Computed properties of Ta5VC6 (C2/m)

The starting structure is that of TaC (Fm-3m), with 1/6 of the Ta replaced by V in one ordered arrangement.

The geometry is from LDA (Quantum ESPRESSO, 50 Ry cutoff) under symmetry constraints. Values from the machine-learned potential PET-MAD-S 1.6 follow a separate relaxation.

Computing times, on virtual CPUs of a shared server
Method | k-points | One run
LDA (Quantum ESPRESSO) | 11×6×11 | 3.7 min on 16 CPUs
r2SCAN (VASP) | 11×6×11 | not given
PET-MAD-S 1.6 | n/a | under 1 s on 1 CPU
One run is the wall time to compute the 12-atom cell from scratch, at fixed geometry with those k-points, plus any analysis of its bands, orbitals and charges, which differs between methods.

The density of states is a broadened average over interpolated bands, and can be 20% or more from the value at the Fermi level itself. The formation energy's elemental references include diamond-cubic C.

Formation energy (eV/atom): LDA gives −0.638, PET-MAD-S 1.6 gives −0.706
Volume per atom (Å³): LDA gives 10.45, PET-MAD-S 1.6 gives 10.78
Bulk modulus (GPa): PET-MAD-S 1.6 gives 252
Density of states within 0.4 eV of E_F (states/eV per atom): LDA gives 0.34

It has no band gap in LDA, and the states at the Fermi level are mainly Ta d and V d.

At 0 K, PET-MAD-S 1.6 finds it unstable, with imaginary vibration in a supercell of 24 atoms (down to 76i cm⁻¹).

The crystal is monoclinic (C2/m). Its primitive cell in fractional coordinates:
a, b, c = 3.093, 6.175, 6.921 Å; α, β, γ = 102.86°, 102.91°, 90°
C 0.1648 0.0823 0.3296
C 0.8326 0.4161 0.6652
C 0.4997 0.2427 0.9995
C 0.5003 0.7573 0.0005
C 0.1674 0.5839 0.3348
C 0.8352 0.9177 0.6704
V 0 0 0
Ta 0.6634 0.3282 0.3269
Ta 0.3371 0.165 0.6742
Ta 0.3366 0.6718 0.6731
Ta 0 0.5 0
Ta 0.6629 0.835 0.3258